Crystal record: Ti2CoCu (P4mm)

The starting structure is that of TiCu (P4/nmm), with 1/2 of the Cu replaced by Co in one ordered arrangement.

How was it computed?
VASP relaxed the cell in PBEsol, with PBE PAW potentials (Ti_sv, Co, Cu), a 500 eV cutoff, Gaussian smearing of 0.1 eV. That geometry also served for r2SCAN (GPAW). A copy was also relaxed with the machine-learned potential PET-OMat-S.

Computing times, on virtual CPUs of a shared server
Method | k-points | One run
PBEsol (VASP) | 12×12×6 | not given
r2SCAN (GPAW) | 12×12×6 | 5 min on 8 CPUs
PET-OMat-S | n/a | under 1 s on 1 CPU
One run is the wall time to compute the 4-atom cell from scratch, at fixed geometry with those k-points, plus any analysis of its bands, orbitals and charges, which differs between methods.

The plasma energy is the unscreened one, from the bands' slopes on the Fermi surface, which was sampled on a fine grid of its own, and not on the k-mesh. It is not the plasmon's energy, which is shifted by transitions between bands. Among metals that have been measured, Drude fits to optical data mostly come within 10% of such values for simple and noble metals. They are up to about 40% lower for transition metals and their compounds, and lower still for strongly correlated ones. The mean over directions is a root mean square. Bulk Ti2CoCu was computed with parallel spins. At its relaxed geometry under PBEsol, the lower of two antiparallel starts ends within 15 meV per magnetic atom, so the true order is left open.

Where are the atoms?
The crystal is tetragonal (P4mm). Its primitive cell in extended XYZ format, in Å:
4
Lattice="3.0245 0 0 0 3.0245 0 0 0 5.8106" pbc="T T T"
Ti 0 0 1.983
Ti 1.512 1.512 3.739
Co 1.512 1.512 0.733
Cu 0 0 5.166

What does the calculation predict?
Property | PBEsol | PET-OMat-S | r2SCAN
Formation energy (eV/atom) | −0.143 | −0.156 | n/a
Spin moment per atom (μB) | 0.14 | n/a | 0.25
Volume per atom (Å³) | 13.29 | 13.78 | n/a
Drude plasma energy (mean over directions), in eV | 3.33 | n/a | n/a

It has no band gap in PBEsol, and the states at the Fermi level are mainly Ti d and Co d.

What is known of its stability?
At 0 K, PBEsol finds no imaginary vibration at the zone centre.